Relaxed structures: WMoN2

One point defect at a time was put into strained WMoN2: Mo vacancy; W vacancy; Mo-on-W antisite. The perfect cell has 36 atoms. Its lattice was held, and the atoms relaxed.

WMoN2 (P3m1), under +1% of biaxial strain in the (0001) plane, relaxed in PBE (Quantum ESPRESSO):
{"group": "P3m1", "cell": {"a": 2.901, "c": 5.727}, "sites": [["Mo", "1a", 0, 0, 0.5003], ["N", "1b", "1/3", "2/3", 0.2408], ["N", "1b", "1/3", "2/3", 0.7587], ["W", "1a", 0, 0, 0.0002]]}

A neutral Mo vacancy in WMoN2 (P3m1), under +1% of biaxial strain in the (0001) plane, 36-atom cell, relaxed in PBE (Quantum ESPRESSO):
{"group": "R3m", "cell": {"a": 8.704, "c": 17.182}, "sites": [["Mo", "3a", 0, 0, 0.1648], ["Mo", "3a", 0, 0, 0.5056], ["Mo", "18c", 0.006, 0.3363, 0.1661], ["N", "9b", 0.2171, 0.1085, 0.5887], ["N", "9b", 0.2195, 0.439, 0.4135], ["N", "9b", 0.2201, 0.4402, 0.5888], ["N", "9b", 0.221, 0.1105, 0.4103], ["N", "9b", 0.2211, 0.4421, 0.917], ["N", "9b", 0.2216, 0.4431, 0.7482], ["W", "3a", 0, 0, 0.3323], ["W", "3a", 0, 0, 0.6757], ["W", "3a", 0, 0, 0.9944], ["W", "18c", 0.0008, 0.334, 0.333]]}

A neutral W vacancy in WMoN2 (P3m1), under +1% of biaxial strain in the (0001) plane, 36-atom cell, relaxed in PBE (Quantum ESPRESSO):
{"group": "R3m", "cell": {"a": 8.704, "c": 17.182}, "sites": [["Mo", "3a", 0, 0, 0.1598], ["Mo", "3a", 0, 0, 0.4993], ["Mo", "3a", 0, 0, 0.8419], ["Mo", "18c", 0.0033, 0.3351, 0.5], ["N", "9b", 0.2198, 0.4396, 0.7531], ["N", "9b", 0.2202, 0.1101, 0.5843], ["N", "9b", 0.2202, 0.4403, 0.5824], ["N", "9b", 0.2206, 0.4413, 0.9212], ["N", "9b", 0.2208, 0.1104, 0.7472], ["N", "9b", 0.2214, 0.4429, 0.0785], ["W", "3a", 0, 0, 0.3313], ["W", "3a", 0, 0, 0.6686], ["W", "18c", 0.0011, 0.3336, 0.6665]]}

A neutral Mo-on-W antisite in WMoN2 (P3m1), under +1% of biaxial strain in the (0001) plane, 36-atom cell, relaxed in PBE (Quantum ESPRESSO):
{"group": "R3m", "cell": {"a": 8.704, "c": 17.182}, "sites": [["Mo", "3a", 0, 0, 0.0004], ["Mo", "3a", 0, 0, 0.1653], ["Mo", "3a", 0, 0, 0.4998], ["Mo", "3a", 0, 0, 0.8353], ["Mo", "18c", 0.0012, 0.334, 0.5], ["N", "9b", 0.221, 0.442, 0.7487], ["N", "9b", 0.2212, 0.4424, 0.5847], ["N", "9b", 0.2219, 0.1109, 0.7462], ["N", "9b", 0.222, 0.4439, 0.0803], ["N", "9b", 0.2221, 0.4442, 0.9204], ["N", "9b", 0.2221, 0.1111, 0.5862], ["W", "3a", 0, 0, 0.3332], ["W", "3a", 0, 0, 0.6668], ["W", "18c", 0.0001, 0.3336, 0.3333]]}
